Relaxed structures: BaPbSn2O6

A uniaxial stress strained BaPbSn2O6 along [110]. Positive strain is tensile. The atoms and the rest of the lattice relaxed, so that the only stress is the imposed one.

BaPbSn2O6 (P4/mmm), -1% uniaxial strain along [110], relaxed in PBE (VASP):
{"group": "Cmmm", "cell": {"a": 5.823, "b": 5.897, "c": 8.329}, "sites": [["Ba", "2a", 0, 0, 0], ["O", "2b", 0, 0.5, 0], ["O", "2c", 0, 0.5, 0.5], ["O", "8m", 0.25, 0.25, 0.2529], ["Pb", "2d", 0, 0, 0.5], ["Sn", "4l", 0, 0.5, 0.2528]]}

BaPbSn2O6 (P4/mmm), -2% uniaxial strain along [110], relaxed in PBE (VASP):
{"group": "Cmmm", "cell": {"a": 5.764, "b": 5.913, "c": 8.35}, "sites": [["Ba", "2a", 0, 0, 0], ["O", "2b", 0, 0.5, 0], ["O", "2c", 0, 0.5, 0.5], ["O", "8m", 0.25, 0.25, 0.2528], ["Pb", "2d", 0, 0, 0.5], ["Sn", "4l", 0, 0.5, 0.2528]]}

BaPbSn2O6 (P4/mmm), -3% uniaxial strain along [110], relaxed in PBE (VASP):
{"group": "Cmmm", "cell": {"a": 5.705, "b": 5.93, "c": 8.372}, "sites": [["Ba", "2a", 0, 0, 0], ["O", "2b", 0, 0.5, 0], ["O", "2c", 0, 0.5, 0.5], ["O", "8m", 0.25, 0.25, 0.2528], ["Pb", "2d", 0, 0, 0.5], ["Sn", "4l", 0, 0.5, 0.2528]]}

BaPbSn2O6 (P4/mmm), -3% uniaxial strain along [110], other dimensions held, relaxed in PBE (VASP):
{"group": "Cmmm", "cell": {"a": 5.705, "b": 5.882, "c": 8.308}, "sites": [["Ba", "2a", 0, 0, 0], ["O", "2b", 0, 0.5, 0], ["O", "2c", 0, 0.5, 0.5], ["O", "8m", 0.25, 0.25, 0.2528], ["Pb", "2d", 0, 0, 0.5], ["Sn", "4l", 0, 0.5, 0.2527]]}
